Relaxed structures: WMoS3Se

Sheets with different numbers of (001) layers were taken from layered WMoS3Se, stacked as in the bulk. Indices refer to the conventional cell of the ordered crystal (Pm). Each sheet stands free in vacuum, and its atoms and in-plane lattice relaxed.

WMoS3Se (Pm), relaxed in PBE+D3(BJ) (GPAW):
{"group": "Pm", "cell": {"a": 5.507, "b": 3.182, "c": 12.295, "beta": 90.04}, "sites": [["Mo", "1a", 0.1705, 0, 0.2475], ["Mo", "1b", 0.334, 0.5, 0.7478], ["S", "1a", 0.1659, 0, 0.6223], ["S", "1a", 0.8334, 0, 0.1221], ["S", "1b", 0.3338, 0.5, 0.1201], ["S", "1b", 0.334, 0.5, 0.3745], ["S", "1b", 0.6655, 0.5, 0.6203], ["S", "1b", 0.6665, 0.5, 0.8746], ["Se", "1a", 0.1665, 0, 0.8881], ["Se", "1a", 0.8351, 0, 0.3877], ["W", "1a", 0.8312, 0, 0.7475], ["W", "1b", 0.6637, 0.5, 0.2474]]}

A sheet of WMoS3Se (Pm), 2 layers, relaxed in PBE+D3(BJ) (GPAW):
12
Lattice="5.5108 0 0 0 3.1846 0 0 0 22.4419" pbc="T T F"
Se 0.916 0 6.48
S 3.673 1.592 6.655
W 4.582 0 8.215
Mo 1.84 1.592 8.207
S 0.916 0 9.753
S 3.668 1.592 9.779
Se 4.604 0 12.667
S 1.845 1.592 12.827
Mo 0.945 0 14.387
W 3.661 1.592 14.392
S 4.601 0 15.932
S 1.842 1.592 15.96
